Relaxed structures: Mg4Se3Te

Biaxial strain was applied to Mg4Se3Te in the (001) plane. Positive strain is tensile. Indices refer to the conventional cell of the ordered crystal (Cm). On the hexagonal axes of the simpler crystal in which Se and Te aren't told apart, (001) is of the type {10-11}. The atoms and the rest of the lattice relaxed, so that the only stress is the imposed one.

Mg4Se3Te (Cm), -3% biaxial strain in the (001) plane, relaxed in PBEsol (VASP):
{"group": "Cm", "cell": {"a": 15.26, "b": 4.179, "c": 7.574, "beta": 116.44}, "sites": [["Mg", "2a", 0.2474, 0, 0.5678], ["Mg", "2a", 0.2604, 0.5, 0.1068], ["Mg", "2a", 0.4873, 0.5, 0.6536], ["Mg", "2a", 0.4993, 0, 0.1562], ["Se", "2a", 0.1884, 0.5, 0.3515], ["Se", "2a", 0.4336, 0, 0.7743], ["Se", "2a", 0.4467, 0.5, 0.2838], ["Te", "2a", 0.1869, 0, 0.8559]]}

Mg4Se3Te (Cm), -1.5% biaxial strain in the (001) plane, relaxed in PBEsol (VASP):
{"group": "Cm", "cell": {"a": 15.496, "b": 4.244, "c": 7.511, "beta": 117.26}, "sites": [["Mg", "2a", 0.2482, 0, 0.5679], ["Mg", "2a", 0.2599, 0.5, 0.1072], ["Mg", "2a", 0.4879, 0.5, 0.6557], ["Mg", "2a", 0.4992, 0, 0.1591], ["Se", "2a", 0.188, 0.5, 0.3524], ["Se", "2a", 0.4341, 0, 0.7714], ["Se", "2a", 0.4457, 0.5, 0.2802], ["Te", "2a", 0.187, 0, 0.856]]}

Mg4Se3Te (Cm), +1.5% biaxial strain in the (001) plane, relaxed in PBEsol (VASP):
{"group": "Cm", "cell": {"a": 15.642, "b": 4.373, "c": 7.372, "beta": 116.68}, "sites": [["Mg", "2a", 0.2492, 0, 0.9291], ["Mg", "2a", 0.2595, 0.5, 0.4097], ["Mg", "2a", 0.489, 0.5, 0.319], ["Mg", "2a", 0.4996, 0, 0.8351], ["Se", "2a", 0.1876, 0.5, 0.0195], ["Se", "2a", 0.4344, 0, 0.1053], ["Se", "2a", 0.4438, 0.5, 0.6167], ["Te", "2a", 0.1869, 0, 0.5156]]}

Mg4Se3Te (Cm), +3% biaxial strain in the (001) plane, relaxed in PBEsol (VASP):
{"group": "Cm", "cell": {"a": 15.511, "b": 4.438, "c": 7.297, "beta": 114.96}, "sites": [["Mg", "2a", 0.0002, 0.5, 0.1664], ["Mg", "2a", 0.0105, 0, 0.6811], ["Mg", "2a", 0.2405, 0, 0.5922], ["Mg", "2a", 0.2503, 0.5, 0.0711], ["Se", "2a", 0.0572, 0, 0.3797], ["Se", "2a", 0.0657, 0.5, 0.8899], ["Se", "2a", 0.3126, 0, 0.9831], ["Te", "2a", 0.313, 0.5, 0.4864]]}

Mg4Se3Te (Cm), +3% biaxial strain in the (001) plane, other dimensions held, relaxed in PBEsol (VASP):
{"group": "Cm", "cell": {"a": 15.915, "b": 4.438, "c": 7.493, "beta": 116.83}, "sites": [["Mg", "2a", 0.0004, 0.5, 0.1653], ["Mg", "2a", 0.0106, 0, 0.6799], ["Mg", "2a", 0.2415, 0, 0.5906], ["Mg", "2a", 0.2501, 0.5, 0.0701], ["Se", "2a", 0.0572, 0, 0.3855], ["Se", "2a", 0.0653, 0.5, 0.8951], ["Se", "2a", 0.3121, 0, 0.98], ["Te", "2a", 0.3129, 0.5, 0.4835]]}
